Relaxed structures: TiTa2NiAl8

In TiTa2NiAl8, a fraction x of the Ti atoms was replaced by Nb. Every composition used one cell of 24 atoms with 2 of these sites, and the atoms and the lattice relaxed.

TiTa2NiAl8 (Fmmm), relaxed in r2SCAN (VASP):
{"group": "Fmmm", "cell": {"a": 7.823, "b": 7.834, "c": 23.927}, "sites": [["Al", "8f", 0.25, 0.25, 0.25], ["Al", "8g", 0.2486, 0, 0], ["Al", "8h", 0, 0.245, 0], ["Al", "8i", 0, 0, 0.2474], ["Al", "16j", 0.25, 0.25, 0.083], ["Al", "16m", 0, 0.2415, 0.1606], ["Ni", "8i", 0, 0, 0.0725], ["Ta", "16n", 0.2423, 0, 0.3309], ["Ti", "8i", 0, 0, 0.4213]]}
